Zn6S3TeSe2 (C2)

This crystal was built from Cu2STe (P-4m2) by replacing Cu by Zn, then replacing 66.7% of the Te by Se in an ordered pattern.

Method
Our DFT code relaxed the cell in r2SCAN, with our DFT code's soft PAW datasets, plane waves to 500 eV, Gaussian smearing of 0.02 eV. That geometry also served for the hybrid HSE06 (our DFT code). A copy was also relaxed with PBEsol (our DFT code).

Computing times, on virtual CPUs of a shared AMD EPYC server
Method | k-points | One run
r2SCAN (our DFT code) | 5×5×3 | 2.1 min on 1 CPU
PBEsol (our DFT code) | 5×5×3 | 74 s on 1 CPU
revTPSS (VASP) | 5×5×3 | not given
HSE06 (our DFT code) | 3×3×2 | 2.3 min on 1 CPU
One run is the wall time to compute the 12-atom cell from scratch, at fixed geometry with those k-points, plus any analysis of its bands, orbitals and charges, which differs between methods.

Spin-orbit coupling is left out of the properties listed below, though the crystal holds Te. The formation energy's elemental references include the S8 molecule.

Structure
data_Zn6S3TeSe2
_symmetry_space_group_name_H-M 'C2'
_symmetry_Int_Tables_number 5
_cell_length_a 12.52
_cell_length_b 5.602
_cell_length_c 7.927
_cell_angle_alpha 90
_cell_angle_beta 108.37
_cell_angle_gamma 90
loop_
_atom_site_label
_atom_site_fract_x
_atom_site_fract_y
_atom_site_fract_z
S1 0.1666 0.4997 0.8288
S2 0 0.0004 0.5
Zn1 0.1787 0.7349 0.0828
Zn2 0.3371 0.2536 0.4134
Zn3 0.0031 0.2615 0.7347
Te1 0 0.9985 0
Se1 0.3313 0.001 0.6619

Properties
Property | r2SCAN | HSE06 | PBEsol
Band gap (eV) | 1.89 | 2.45 | 1.32
Formation energy (eV/atom) | −0.842 | n/a | −0.674
Volume per atom (Å³) | 21.99 | n/a | 21.57
Mean static permittivity | 9.4 | n/a | 10.1
Bulk modulus (GPa) | n/a | n/a | 68
Harmonic-mean electron mass (m_e) | 0.164 | n/a | 0.128

In r2SCAN the gap is direct in this ordered cell; the valence edge is mainly Se p, Te p and S p.

Stability
At 0 K, r2SCAN finds no imaginary vibration at the zone centre. Its r2SCAN energy of mixing from Zn2STe and Zn2SSe in the P-4m2 structure is +4 meV/atom.